Relaxed structures: WO3

A uniaxial stress strained WO3 along [001]. Positive strain is tensile. The atoms and the rest of the lattice relaxed, so that the only stress is the imposed one.

WO3 (P4/ncc), relaxed in vdW-DF3-opt1 (Quantum ESPRESSO):
{"group": "P4/ncc", "origin": 2, "cell": {"a": 5.221, "c": 7.874}, "sites": [["O", "4c", 0.25, 0.25, 0.4922], ["O", "8f", 0.0547, 0.5547, 0.25], ["W", "4c", 0.25, 0.25, 0.2171]]}

WO3 (P4/ncc), -1.5% uniaxial strain along [001], relaxed in PBEsol (VASP) (doubtful: the cell's symmetry or starting geometry may have kept it from a lower structure):
{"group": "P4/ncc", "origin": 2, "cell": {"a": 5.351, "c": 7.715}, "sites": [["O", "4c", 0.25, 0.25, 0.4936], ["O", "8f", 0.0068, 0.5068, 0.75], ["W", "4c", 0.25, 0.25, 0.2243]]}

WO3 (P4/ncc), -0.75% uniaxial strain along [001], relaxed in PBEsol (VASP) (doubtful: the reference from which the result counts may be unsound):
{"group": "P4/ncc", "origin": 2, "cell": {"a": 5.283, "c": 7.774}, "sites": [["O", "4c", 0.25, 0.25, 0.4932], ["O", "8f", 0.0389, 0.5389, 0.75], ["W", "4c", 0.25, 0.25, 0.2216]]}

WO3 (P4/ncc), -0.75% uniaxial strain along [001], relaxed in r2SCAN (VASP):
{"group": "P4/ncc", "origin": 2, "cell": {"a": 5.251, "c": 7.849}, "sites": [["O", "4c", 0.25, 0.25, 0.4937], ["O", "8f", 0.0451, 0.5451, 0.75], ["W", "4c", 0.25, 0.25, 0.2179]]}

WO3 (P4/ncc), +0.75% uniaxial strain along [001], relaxed in PBEsol (VASP) (doubtful: the reference from which the result counts may be unsound):
{"group": "P4/ncc", "origin": 2, "cell": {"a": 5.264, "c": 7.892}, "sites": [["O", "4c", 0.25, 0.25, 0.494], ["O", "8f", 0.0402, 0.5402, 0.75], ["W", "4c", 0.25, 0.25, 0.218]]}

WO3 (P4/ncc), +0.75% uniaxial strain along [001], relaxed in r2SCAN (VASP):
{"group": "P4/ncc", "origin": 2, "cell": {"a": 5.237, "c": 7.968}, "sites": [["O", "4c", 0.25, 0.25, 0.4949], ["O", "8f", 0.0452, 0.5452, 0.75], ["W", "4c", 0.25, 0.25, 0.215]]}

WO3 (P4/ncc), +1.5% uniaxial strain along [001], relaxed in PBEsol (VASP) (doubtful: the reference from which the result counts may be unsound):
{"group": "P4/ncc", "origin": 2, "cell": {"a": 5.257, "c": 7.95}, "sites": [["O", "4c", 0.25, 0.25, 0.4946], ["O", "8f", 0.0404, 0.5404, 0.75], ["W", "4c", 0.25, 0.25, 0.2166]]}

WO3 (P4/ncc), +1.5% uniaxial strain along [001], relaxed in vdW-DF3-opt1 (Quantum ESPRESSO):
{"group": "P4/ncc", "origin": 2, "cell": {"a": 5.205, "c": 7.992}, "sites": [["O", "4c", 0.25, 0.25, 0.4932], ["O", "8f", 0.0547, 0.5547, 0.75], ["W", "4c", 0.25, 0.25, 0.214]]}

WO3 (P4/ncc), +1.5% uniaxial strain along [001], relaxed in r2SCAN (VASP):
{"group": "P4/ncc", "origin": 2, "cell": {"a": 5.231, "c": 8.027}, "sites": [["O", "4c", 0.25, 0.25, 0.4956], ["O", "8f", 0.0453, 0.5453, 0.75], ["W", "4c", 0.25, 0.25, 0.2138]]}

WO3 (P4/ncc), +1.5% uniaxial strain along [001], other dimensions held, relaxed in PBEsol (VASP) (doubtful: the reference from which the result counts may be unsound):
{"group": "P4/ncc", "origin": 2, "cell": {"a": 5.272, "c": 7.95}, "sites": [["O", "4c", 0.25, 0.25, 0.4948], ["O", "8f", 0.0365, 0.5365, 0.75], ["W", "4c", 0.25, 0.25, 0.2169]]}

WO3 (P4/ncc), +1.5% uniaxial strain along [001], other dimensions held, relaxed in r2SCAN (VASP):
{"group": "P4/ncc", "origin": 2, "cell": {"a": 5.247, "c": 8.027}, "sites": [["O", "4c", 0.25, 0.25, 0.496], ["O", "8f", 0.042, 0.542, 0.75], ["W", "4c", 0.25, 0.25, 0.2142]]}
